Relaxed structures: Zr2TiVC4

A uniaxial stress strained Zr2TiVC4 along [100]. Positive strain is tensile. Indices refer to the conventional cell of the ordered crystal (Pmmm). On the tetragonal axes of the simpler crystal in which Ti and V aren't told apart, [100] is of the type <100>. The atoms and the rest of the lattice relaxed, so that the only stress is the imposed one.

Zr2TiVC4 (Pmmm), +1% uniaxial strain along [100], relaxed in PBE (VASP):
{"group": "Pmmm", "cell": {"a": 3.225, "b": 4.472, "c": 6.376}, "sites": [["C", "1b", 0.5, 0, 0], ["C", "1d", 0.5, 0, 0.5], ["C", "2r", 0, 0.5, 0.2568], ["Ti", "1f", 0.5, 0.5, 0], ["V", "1h", 0.5, 0.5, 0.5], ["Zr", "2q", 0, 0, 0.2516]]}

Zr2TiVC4 (Pmmm), +2% uniaxial strain along [100], relaxed in PBE (VASP):
{"group": "Pmmm", "cell": {"a": 3.257, "b": 4.465, "c": 6.36}, "sites": [["C", "1b", 0.5, 0, 0], ["C", "1d", 0.5, 0, 0.5], ["C", "2r", 0, 0.5, 0.2567], ["Ti", "1f", 0.5, 0.5, 0], ["V", "1h", 0.5, 0.5, 0.5], ["Zr", "2q", 0, 0, 0.2516]]}

Zr2TiVC4 (Pmmm), +3% uniaxial strain along [100], relaxed in PBE (VASP):
{"group": "Pmmm", "cell": {"a": 3.289, "b": 4.458, "c": 6.345}, "sites": [["C", "1b", 0.5, 0, 0], ["C", "1d", 0.5, 0, 0.5], ["C", "2r", 0, 0.5, 0.2566], ["Ti", "1f", 0.5, 0.5, 0], ["V", "1h", 0.5, 0.5, 0.5], ["Zr", "2q", 0, 0, 0.2516]]}

Zr2TiVC4 (Pmmm), +3% uniaxial strain along [100], other dimensions held, relaxed in PBE (VASP):
{"group": "Pmmm", "cell": {"a": 3.289, "b": 4.479, "c": 6.393}, "sites": [["C", "1b", 0.5, 0, 0], ["C", "1d", 0.5, 0, 0.5], ["C", "2r", 0, 0.5, 0.2567], ["Ti", "1f", 0.5, 0.5, 0], ["V", "1h", 0.5, 0.5, 0.5], ["Zr", "2q", 0, 0, 0.2517]]}
